Relaxed structures: Pt4GeSi3

A uniaxial stress strained Pt4GeSi3 along [010]. Positive strain is tensile. Indices refer to the conventional cell of the ordered crystal (Pm). The atoms and the rest of the lattice relaxed, so that the only stress is the imposed one.

Pt4GeSi3 (Pm), -1% uniaxial strain along [010], relaxed in PBEsol (VASP):
{"group": "Pm", "cell": {"a": 5.651, "b": 3.587, "c": 5.993, "beta": 90.17}, "sites": [["Ge", "1b", 0.3191, 0.5, 0.9145], ["Pt", "1a", 0.5054, 0, 0.6817], ["Pt", "1a", 0.9917, 0, 0.8063], ["Pt", "1b", 0.5047, 0.5, 0.3083], ["Pt", "1b", 0.9981, 0.5, 0.2023], ["Si", "1a", 0.1807, 0, 0.4197], ["Si", "1a", 0.6807, 0, 0.0839], ["Si", "1b", 0.8196, 0.5, 0.5833]]}

Pt4GeSi3 (Pm), -1.5% uniaxial strain along [010], relaxed in PBEsol (VASP):
{"group": "Pm", "cell": {"a": 5.663, "b": 3.569, "c": 6.004, "beta": 90.16}, "sites": [["Ge", "1b", 0.3189, 0.5, 0.9154], ["Pt", "1a", 0.5057, 0, 0.6818], ["Pt", "1a", 0.9916, 0, 0.8062], ["Pt", "1b", 0.5047, 0.5, 0.3082], ["Pt", "1b", 0.998, 0.5, 0.2024], ["Si", "1a", 0.181, 0, 0.4206], ["Si", "1a", 0.6807, 0, 0.083], ["Si", "1b", 0.8195, 0.5, 0.5824]]}

Pt4GeSi3 (Pm), -1.5% uniaxial strain along [010], other dimensions held, relaxed in PBEsol (VASP):
{"group": "Pm", "cell": {"a": 5.628, "b": 3.569, "c": 5.971, "beta": 90.17}, "sites": [["Ge", "1b", 0.32, 0.5, 0.9149], ["Pt", "1a", 0.5066, 0, 0.6817], ["Pt", "1a", 0.9931, 0, 0.8067], ["Pt", "1b", 0.5032, 0.5, 0.309], ["Pt", "1b", 0.9967, 0.5, 0.2013], ["Si", "1a", 0.18, 0, 0.4198], ["Si", "1a", 0.68, 0, 0.0836], ["Si", "1b", 0.8204, 0.5, 0.583]]}
